Orthorhombic Hf2TiVO8 from first principles

The starting structure is that of TiO2 (P4_2/mnm), with 1/2 of the Ti replaced by Hf and 1/4 of the Ti replaced by V in one ordered arrangement.

The geometry is from PBEsol (VASP, 520 eV cutoff) under symmetry constraints. Single-point runs followed with SCAN (VASP). Values from the machine-learned potential MACE-MPA-0 follow a separate relaxation.

Computing times, on virtual CPUs of a shared server
Method | k-points | One run
PBEsol (VASP) | 7×7×5 | 2.3 min on 4 CPUs
SCAN (VASP) | 7×7×5 | 3.6 min on 6 CPUs
MACE-MPA-0 | n/a | under 1 s on 1 CPU
One run is the wall time to compute the 12-atom cell from scratch, at fixed geometry with those k-points, plus any analysis of its bands, orbitals and charges, which differs between methods.

Bulk Hf2TiVO8 was computed with parallel spins. At its relaxed geometry under PBEsol, one antiparallel start ends about 50 meV per magnetic atom higher, and no other order was tried.

Band gap (eV): PBEsol gives 0.00, SCAN gives 0.27
Formation energy (eV/atom): PBEsol gives −3.162
Spin moment per atom (μB): PBEsol gives 0.08, SCAN gives 0.08
Volume per atom (Å³): PBEsol gives 11.17, MACE-MPA-0 gives 11.67

It has no band gap in PBEsol, and the states at the Fermi level are mainly V d.

At 0 K, MACE-MPA-0 finds it unstable, with imaginary vibration at the zone centre (down to 154i cm⁻¹).

The crystal is orthorhombic, Cmm2 (No. 35), with a = 6.617 Å, b = 6.635 Å, c = 6.108 Å. Its sites are O 4d (0.309, 0, 0.762), 4e (0, 0.198, 0.017), 4d (0.297, 0, 0.237), 4e (0, 0.191, 0.485); Ti 2b (0, 1/2, 0.008); V 2a (0, 0, 0.242); Hf 2a (0, 0, 0.752), 2b (0, 1/2, 0.496).